Computed properties of PbZrSeS2 (Pm)

This crystal was built from PbZrTe3 (R3m; itself made from Bi2Te3 by substitution) by replacing Te by S, then replacing 33.3% of the S by Se in an ordered pattern.

How was it computed?
Structure relaxed by rev-vdW-DF2 in the program VASP.

Computing times, on virtual CPUs of a shared server
Method | k-points | One run
rev-vdW-DF2 (VASP) | 8×5×3 | 2 min on 6 CPUs
One run is the wall time to compute the 10-atom cell from scratch, at fixed geometry with those k-points, plus any analysis of its bands, orbitals and charges, which differs between methods.

The density of states is a broadened average over interpolated bands, and can be 20% or more from the value at the Fermi level itself. The formation energy's elemental references include the S8 molecule. A review of the runs doubts the density of states, as the average over energy may be far from the value at the Fermi level itself, and can even change the other way.

What does the calculation predict?
Method | Formation energy (eV/atom) | Volume per atom (Å³) | Density of states within 0.4 eV of E_F (states/eV per atom)
rev-vdW-DF2 | −1.108 | 25.67 | 0.25

It has no band gap in rev-vdW-DF2, and the states at the Fermi level are mainly Zr d, S p and Se p.

What is known of its stability?
Its rev-vdW-DF2 energy of mixing from PbZrS3 and PbZrSe3 in the R3m structure is −5 meV/atom.

Where are the atoms?
data_PbZrSeS2
_symmetry_space_group_name_H-M 'Pm'
_symmetry_Int_Tables_number 6
_cell_length_a 6.545
_cell_length_b 3.782
_cell_length_c 10.594
_cell_angle_alpha 90
_cell_angle_beta 101.78
_cell_angle_gamma 90
loop_
_atom_site_label
_atom_site_fract_x
_atom_site_fract_y
_atom_site_fract_z
Zr1 0.6017 0 0.7924
Zr2 0.0926 0.5 0.7908
S1 0.7186 0.5 0.6587
S2 0.2227 0 0.6623
Se1 0.4824 0.5 0.9494
S3 0.9772 0 0.932
Se2 0.2971 0.5 0.3924
S4 0.7902 0 0.3707
Pb1 0.4068 0 0.2272
Pb2 0.9106 0.5 0.224